Relaxed structures: Ti2SiGe3

Films of Ti2SiGe3 with (001) faces were cut to different thicknesses. Each has the bulk's composition, and bare surfaces. Indices refer to the conventional cell of the ordered crystal (P2/c). The in-plane lattice was held at the bulk's, and all atoms relaxed.

Ti2SiGe3 (P2/c), relaxed in PBEsol (GPAW):
{"group": "P2/c", "cell": {"a": 4.933, "b": 8.446, "c": 4.994, "beta": 119.55}, "sites": [["Ge", "2e", 0, 0.2102, 0.25], ["Ge", "2f", 0.5, 0.0439, 0.25], ["Ge", "2f", 0.5, 0.2975, 0.75], ["Si", "2e", 0, 0.4624, 0.75], ["Ti", "2e", 0, 0.1272, 0.75], ["Ti", "2f", 0.5, 0.3774, 0.25]]}

The (001) surface of Ti2SiGe3 (P2/c), 4.3 Å film, relaxed in PBEsol (GPAW):
12
Lattice="4.9331 0 0 0 8.4462 0 0 0 15.1724" pbc="T T F"
Ge 1.7 0.254 6.404
Ge 4.457 1.913 6.413
Ge 2.023 6.031 6.374
Si 4.145 4.508 6.503
Ti 1.847 3.196 6.737
Ti 4.325 7.361 6.745
Ti 3.079 1.085 8.427
Ti 0.623 5.25 8.436
Si 3.258 3.938 8.669
Ge 0.447 2.415 8.799
Ge 2.946 6.533 8.759
Ge 0.771 8.192 8.768

The (001) surface of Ti2SiGe3 (P2/c), 6.5 Å film, relaxed in PBEsol (GPAW):
18
Lattice="4.9331 0 0 0 8.4462 0 0 0 17.3447" pbc="T T F"
Ge 2.083 0.235 6.347
Ge 1.79 5.907 6.332
Ge 4.267 1.959 6.355
Ti 4.399 7.309 6.519
Ti 1.811 3.19 6.571
Si 4.088 4.635 6.604
Ti 3.086 1.122 8.672
Ge 0.619 2.392 8.672
Si 3.086 3.818 8.672
Ti 0.619 5.209 8.672
Ge 3.086 6.716 8.672
Ge 0.619 8.128 8.672
Si 2.083 4.635 10.74
Ti 4.361 3.19 10.774
Ti 1.773 7.309 10.825
Ge 4.089 0.235 10.998
Ge 1.905 1.959 10.99
Ge 4.382 5.907 11.013

The (001) surface of Ti2SiGe3 (P2/c), 8.7 Å film, relaxed in PBEsol (GPAW):
24
Lattice="4.9331 0 0 0 8.4462 0 0 0 19.5171" pbc="T T F"
Ge 2.145 0.414 6.335
Ge 1.891 5.999 6.305
Ge 4.311 1.899 6.401
Ti 4.397 7.315 6.472
Ti 1.808 3.199 6.632
Si 4.087 4.546 6.618
Ti 0.637 5.263 8.598
Ge 3.075 6.687 8.572
Ge 0.654 8.142 8.581
Ti 3.103 1.101 8.719
Ge 0.567 2.466 8.72
Si 3.088 3.871 8.736
Si 1.852 4.575 10.781
Ge 4.373 5.98 10.797
Ti 1.838 7.345 10.798
Ge 4.286 0.305 10.936
Ge 1.866 1.759 10.945
Ti 4.303 3.183 10.919
Si 0.854 3.9 12.899
Ti 3.133 5.247 12.885
Ti 0.543 1.132 13.045
Ge 0.629 6.548 13.116
Ge 3.049 2.447 13.212
Ge 2.796 8.033 13.182
